Relaxed structures: TiTaO4

Biaxial strain was applied to TiTaO4 in the (100) plane. Positive strain is tensile. Indices refer to the conventional cell of the ordered crystal (Cmmm). On the tetragonal axes of the simpler crystal in which Ti and Ta aren't told apart, (100) is of the type {110}. The atoms and the rest of the lattice relaxed, so that the only stress is the imposed one.

TiTaO4 (Cmmm), -1% biaxial strain in the (100) plane, spin-polarized, relaxed in PBEsol (VASP):
{"group": "Cmmm", "cell": {"a": 6.642, "b": 6.68, "c": 2.954}, "sites": [["O", "4g", 0.1994, 0, 0], ["O", "4j", 0, 0.2957, 0.5], ["Ta", "2b", 0, 0.5, 0], ["Ti", "2d", 0, 0, 0.5]]}

TiTaO4 (Cmmm), -0.5% biaxial strain in the (100) plane, spin-polarized, relaxed in PBEsol (VASP):
{"group": "Cmmm", "cell": {"a": 6.63, "b": 6.714, "c": 2.969}, "sites": [["O", "4g", 0.1989, 0, 0], ["O", "4j", 0, 0.2969, 0.5], ["Ta", "2b", 0, 0.5, 0], ["Ti", "2d", 0, 0, 0.5]]}

TiTaO4 (Cmmm), +0.5% biaxial strain in the (100) plane, spin-polarized, relaxed in PBEsol (VASP):
{"group": "Cmmm", "cell": {"a": 6.607, "b": 6.781, "c": 2.999}, "sites": [["O", "4g", 0.1979, 0, 0], ["O", "4j", 0, 0.2993, 0.5], ["Ta", "2b", 0, 0.5, 0], ["Ti", "2d", 0, 0, 0.5]]}

TiTaO4 (Cmmm), +1% biaxial strain in the (100) plane, spin-polarized, relaxed in PBEsol (VASP):
{"group": "Cmmm", "cell": {"a": 6.595, "b": 6.815, "c": 3.013}, "sites": [["O", "4g", 0.1974, 0, 0], ["O", "4j", 0, 0.3005, 0.5], ["Ta", "2b", 0, 0.5, 0], ["Ti", "2d", 0, 0, 0.5]]}

TiTaO4 (Cmmm), +1% biaxial strain in the (100) plane, other dimensions held, spin-polarized, relaxed in PBEsol (VASP):
{"group": "Cmmm", "cell": {"a": 6.619, "b": 6.815, "c": 3.013}, "sites": [["O", "4g", 0.1977, 0, 0], ["O", "4j", 0, 0.3006, 0.5], ["Ta", "2b", 0, 0.5, 0], ["Ti", "2d", 0, 0, 0.5]]}
